Crystal record: VMo2 (Cmcm)

The starting structure is a calculated one from the Alexandria database (agm005540452).

How was it computed?
The geometry is from r2SCAN (our DFT code, 500 eV cutoff) under symmetry constraints. Single-point runs followed with the hybrid HSE06 (our DFT code). Values from PBEsol (our DFT code) and the machine-learned potential PET-MAD-S 1.6 follow a separate relaxation.

Computing times, on virtual CPUs of a shared AMD EPYC server
Method | k-points | One run
r2SCAN (our DFT code) | 11×8×11 | 75 s on 1 CPU
r2SCAN (VASP) | 11×8×11 | not given
PBEsol (our DFT code) | 11×8×11 | 51 s on 1 CPU
r2SCAN+SOC (our DFT code) | 11×8×11 | 1.8 min on 2 CPUs
OFR2 (VASP) | 11×8×11 | not given
HSE06 (our DFT code) | 10×8×10 | 72 s on 8 CPUs
PET-MAD-S 1.6 | n/a | under 1 s on 1 CPU
One run is the wall time to compute the 6-atom cell from scratch, at fixed geometry with those k-points, plus any analysis of its bands, orbitals and charges, which differs between methods.

HSE06 tends to make a metal's bands too wide and its moments too large, so a GGA is often nearer to measurement. The density of states is a broadened average over interpolated bands, and can be 20% or more from the value at the Fermi level itself.

Where are the atoms?
The crystal is orthorhombic, Cmcm (No. 63), with a = 3.092 Å, b = 13.107 Å, c = 4.373 Å. Its sites are V 4c (0, 0.0814, 1/4); Mo 4c (0, 0.4179, 1/4), 4c (0, 0.2493, 3/4).

What is known of its stability?
At 0 K, PBEsol finds no imaginary vibration at the zone centre.

What does the calculation predict?
Property | r2SCAN | HSE06 | PBEsol | PET-MAD-S 1.6
Formation energy (eV/atom) | −0.124 | n/a | −0.118 | −0.128
Volume per atom (Å³) | 14.77 | n/a | 14.47 | 14.88
Bulk modulus (GPa) | n/a | n/a | 255 | 186
Density of states at E_F (states/eV per atom) | 0.51 | 0.42 | 0.54 | n/a
Shear modulus (GPa) | n/a | n/a | 104 | 85
Debye temperature from elasticity (K) | n/a | n/a | 458 | 415
Highest phonon at Γ (cm⁻¹) | n/a | n/a | 289 | 261

It has no band gap in r2SCAN, and the states at the Fermi level are mainly Mo d and V d. It has none in HSE06 either.